CaNi2Pb2O7 (Cmc21)

The starting structure is that of Ca3Mn2O7 (Cmc21), with Mn replaced by Ni, and the Ca on one of its sites replaced by Pb.

Method
VASP relaxed the atoms and the lattice in PBE+U, with PBE PAW potentials (O, Ca_pv, Ni_pv, Pb_d), a 520 eV cutoff, Gaussian smearing of 0.05 eV, U = 6.2 eV on Ni d and 4×4×4 k-points along the computed cell's own vectors. r2SCAN was run once at that geometry, with no U, from the same starting spins. The spins are collinear and spin–orbit coupling is left out, so no moment has an orbital part. An atom's moment is the part within a sphere round it, so the atoms' moments needn't add up to the cell's. In a test, such moments on V to Ni lay typically 0.2 to 0.4 μB from measured ordered moments. In a test, a search of spin orders like the one below ended with antiparallel spins for three in four known antiferromagnets, and with parallel ones for seven in eight ferromagnets.

Computing times, on virtual CPUs of a shared server
Method | k-points | Work | Runs | Total CPU time
PBE+U (VASP) | 4×4×4 | 1 cell of 24 atoms, relaxed | 7 | 10 h
r2SCAN (VASP) | 4×4×4 | 1 cell of 24 atoms, fixed geometry | 1 | 2.2 h
A total includes any relaxation, mostly from another method's geometry, and further runs for band edges, spin states, other properties or references, whose cells and meshes can differ.

In a metal, r2SCAN tends to overstate moments. The PBE+U formation energy is against the pure elements, each relaxed by the same method but with no U on Ni. It includes the fitted corrections of Wang et al. (2021) that the Materials Project uses: −0.687 eV for each O and −2.541 eV for each Ni. In a test on known compounds, such values lay typically 0.05 eV per atom from measured enthalpies, and over 0.18 in one case of ten. It doesn't show whether the crystal is stable against other compounds.

Structure
The crystal is orthorhombic (Cmc21). Its 24-atom cell in extended XYZ format, in Å:
24
Lattice="9.7033 -2.7609 0 9.7033 2.7609 0 0 0 5.6954" pbc="T T T"
O 9.703 0.831 1.769
O 9.703 -0.831 4.617
O 1.733 0.409 2.463
O 1.733 -0.409 5.311
O 17.673 -0.409 5.311
O 17.673 0.409 2.463
O 12.269 0.26 3.103
O 12.269 -0.26 0.255
O 7.137 -0.26 0.255
O 7.137 0.26 3.103
O 4.168 -0.712 1.13
O 4.168 0.712 3.978
O 15.239 0.712 3.978
O 15.239 -0.712 1.13
Ca 9.703 -1.336 1.156
Ca 9.703 1.336 4.004
Ni 7.83 1.384 1.464
Ni 7.83 -1.384 4.312
Ni 11.576 -1.384 4.312
Ni 11.576 1.384 1.464
Pb 6.145 -1.391 1.825
Pb 6.145 1.391 4.673
Pb 13.261 1.391 4.673
Pb 13.261 -1.391 1.825

Spin moments in μB, in the same order of atoms:
PBE+U: 0.00 0.00 0.00 0.00 0.00 0.00 0.00 0.00 0.00 0.00 −0.02 0.02 −0.02 0.02 0.00 0.00 1.76 −1.76 1.76 −1.76 0.00 0.00 0.00 0.00
r2SCAN: 0.00 0.00 0.00 0.00 0.00 0.00 0.00 0.00 0.00 0.00 −0.02 0.02 −0.02 0.02 0.00 0.00 1.60 −1.60 1.60 −1.60 0.00 0.00 0.00 0.00

Results
Net spin moment of the 24-atom cell: PBE+U gives 0.00 μB, r2SCAN gives 0.00 μB
Formation energy: PBE+U gives −1.597 eV/atom
Volume: PBE+U gives 12.72 Å³ per atom

In PBE+U the state given has antiparallel spins that cancel, and no gap or one of under 0.1 eV. Its spins started with sizes of 3 μB on Ni. The crystal was first relaxed from a start with parallel spins, and two other patterns of signs were then tried at that geometry. The lower lay 23 meV per atom of Ni below the first state, so it was relaxed in its turn and is the one given. The first had parallel spins, with a net moment of 7.97 μB for this cell. An order that wasn't tried may lie lower. The relaxation kept the symmetry of the atoms and their starting spins. Any distortions of under 0.02 Å were then averaged out.